NbZrCGe (P-6m2)

This crystal was modelled from HfZrCGe (P-6m2) by replacing Hf by Nb.

r2SCAN: meta-GGA DFT (our DFT code), gave the structure
HSE06: hybrid DFT (our DFT code), relaxed for itself

Computing times, on virtual CPUs of a shared AMD EPYC server
Method | k-points | One run
r2SCAN (our DFT code) | 14×14×3 | 63 s on 1 CPU
r2SCAN+SOC (our DFT code) | 14×14×3 | 2.2 min on 1 CPU
TM (VASP) | 14×14×3 | not given
HSE12s (our DFT code) | 11×11×3 | 44 s on 6 CPUs
HSE06 (our DFT code) | 11×11×3 | 41 s on 6 CPUs
PBEsol+DMFT (w2dynamics) | 16×16×4 | not given
One run is the wall time to compute the 8-atom cell from scratch, at fixed geometry with those k-points, plus any analysis of its bands, orbitals and charges, which differs between methods. DMFT's k-points and times are for primitive cells, which can have fewer atoms, and one run covers its bands and all the iterations of its loop.

The formation energy's elemental references include diamond-cubic C. The resistivity is only the part that phonons cause in a perfect, ordered crystal, by the Boltzmann equation with harmonic phonons and no thermal expansion. In tests, half of 74 compounds measured 1.1 to 2 times r2SCAN's value, or 1.2 to 2.1 times PBEsol's, in part from their defects. A quarter measured more, carbides often several times as much, and a few about a third less than was computed. With a mean free path under about 3 nm a real metal's resistivity begins to saturate. That is left out, and may be why PBEsol puts titanium's and vanadium's about 25% high. Vanadium's is 60% high in r2SCAN, which makes its coupling too strong. The mean over directions is the inverse of the mean conductivity, and is near a polycrystal's value. HSE06 tends to make a metal's bands too wide and its moments too large, so a GGA is often nearer to measurement.

The crystal is hexagonal (P-6m2). Its primitive cell in extended XYZ format, in Å:
8
Lattice="3.2891 0 0 -1.6445 2.8484 0 0 0 13.1159" pbc="T T T"
C 1.645 0.949 3.447
C 1.645 0.949 9.669
Ge 0 0 0
Ge 0 1.899 6.558
Zr 0 1.899 2.158
Zr 0 1.899 10.958
Nb 0 0 4.626
Nb 0 0 8.489

Property | r2SCAN | HSE06
Formation energy (eV/atom) | −0.767 | −0.791
Volume per atom (Å³) | 15.36 | 15.14
Resistivity from phonons at 300 K (mean over directions), in μΩ cm | 56.3 | n/a

It has no band gap in r2SCAN, and the states at the Fermi level are mainly Nb d and Zr d. It has none in HSE12s or HSE06 either. Dynamical mean-field theory (PBEsol+DMFT in w2dynamics; U = 3 eV and J = 0.48 eV on Nb d) describes the paramagnet at 600 K. Such results depend on U and J. The paramagnet is a Fermi liquid. It has a mass enhancement of 1.1 and no large unscreened d moment.

At 0 K, r2SCAN finds no imaginary vibration in a supercell of 400 atoms.